Computed properties of RbIn2GaI4 (P2/m)

This crystal was derived from NaIn2GaI4 (P2/m) by replacing Na by Rb.

The geometry is from PBEsol (VASP, 520 eV cutoff) under symmetry constraints. Single-point runs followed with the hybrid HSE06 (VASP). Values from the machine-learned potential PET-OMat-S follow a separate relaxation.

Computing times, on virtual CPUs of a shared Intel Xeon server
Method | k-points | One run
PBEsol (VASP) | 3×5×3 | 2.9 min on 1 CPU
r2SCAN (VASP) | 3×5×3 | 2.4 min on 2 CPUs
MN15 (VASP) | 2×3×2 | 4.5 min on 6 CPUs
HSE06 (VASP) | 2×3×2 | 3.3 min on 6 CPUs
PET-OMat-S | n/a | under 1 s on 1 CPU
One run is the wall time to compute the 8-atom cell from scratch, at fixed geometry with those k-points, plus any analysis of its bands, orbitals and charges, which differs between methods.

Spin-orbit coupling is left out of the properties listed below, though the crystal holds I. The formation energy's elemental references include the I2 molecule.

The crystal is monoclinic (P2/m). Its primitive cell in extended XYZ format, in Å:
8
Lattice="8.4284 0 0.0196 0 4.83 0 -2.7818 0 7.8987" pbc="T T T"
Rb 0 0 0
Ga 4.214 2.415 0.01
In -1.391 2.415 3.949
In 2.823 0 3.959
I 0.14 0 5.985
I 5.507 0 1.933
I 1.545 2.415 2.006
I 4.102 2.415 5.912

Property | PBEsol | HSE06 | PET-OMat-S
Band gap (eV) | 1.50 | 2.13 | n/a
Formation energy (eV/atom) | −0.762 | n/a | −0.791
Volume per atom (Å³) | 40.23 | n/a | 44.26
Bulk modulus (GPa) | 17 | n/a | 13
Shear modulus (GPa) | 7 | n/a | 6
Debye temperature from elasticity (K) | 119 | n/a | 110

In PBEsol the gap is direct; the valence edge is mainly I p, In s and Ga s; the conduction edge is mainly In p and Ga p. MN15 typically makes a semiconductor's gap 1.1 eV too wide. The hybrid MN15 in the program VASP disagrees on the band gap, giving 3.25 eV. GAM in the program VASP disagrees on the volume per atom, giving 48.06 Å³.

At 0 K, r2SCAN in the program VASP finds it unstable, with imaginary vibration at the zone centre (down to 39i cm⁻¹).